Crystal record: Ti2AlSi2 (Immm)

Ti2AlSi2 was built from Sc2AlSi2 (Immm) by replacing Sc by Ti.

The geometry is from r2SCAN (our DFT code, 500 eV cutoff) under symmetry constraints. Single-point runs followed with RPA@r2SCAN (VASP). Values from PBEsol (our DFT code) and the machine-learned potential MACE-MPA-0 follow a separate relaxation.

Computing times, on virtual CPUs of a shared AMD EPYC server
Method | k-points | One run
r2SCAN (our DFT code) | 12×12×12 | 83 s on 1 CPU
PBEsol (our DFT code) | 12×12×12 | 40 s on 1 CPU
r2SCAN+SOC (our DFT code) | 12×12×12 | 76 s on 2 CPUs
RPA@r2SCAN (VASP) | n/a | not given
MACE-MPA-0 | n/a | under 1 s on 1 CPU
One run is the wall time to compute the 5-atom cell from scratch, at fixed geometry with those k-points, plus any analysis of its bands, orbitals and charges, which differs between methods. The RPA's time for a cell covers about twenty starts of its program, on the primitive cell and several k-meshes, which count as one run.

The RPA's numerical error is about 5 meV per atom in a crystal with a clear gap and 15 in one without, or at times three times that, so it doesn't resolve smaller differences. The density of states is a broadened average over interpolated bands, and can be 20% or more from the value at the Fermi level itself.

The crystal is orthorhombic (Immm). Its primitive cell in extended XYZ format, in Å:
5
Lattice="-1.9072 2.6811 3.6479 1.9072 -2.6811 3.6479 1.9072 2.6811 -3.6479" pbc="T T T"
Al 1.907 0 0
Si 0 1.524 0
Si 0 3.838 0
Ti 0 0 2.163
Ti 0 0 5.133

At 0 K, PBEsol finds no imaginary vibration at the zone centre.

Property | r2SCAN | PBEsol | RPA@r2SCAN | MACE-MPA-0
Formation energy (eV/atom) | −0.598 | −0.629 | −0.510 | −0.556
Volume per atom (Å³) | 14.92 | 14.76 | n/a | 14.80
Bulk modulus (GPa) | 144 | 143 | n/a | 159
Density of states at E_F (states/eV per atom) | 0.48 | 0.51 | n/a | n/a
Shear modulus (GPa) | 91 | 89 | n/a | 83
Debye temperature from elasticity (K) | 640 | 632 | n/a | 613
Highest phonon at Γ (cm⁻¹) | n/a | 495 | n/a | 470

It has no band gap in r2SCAN, and the states at the Fermi level are mainly Ti d.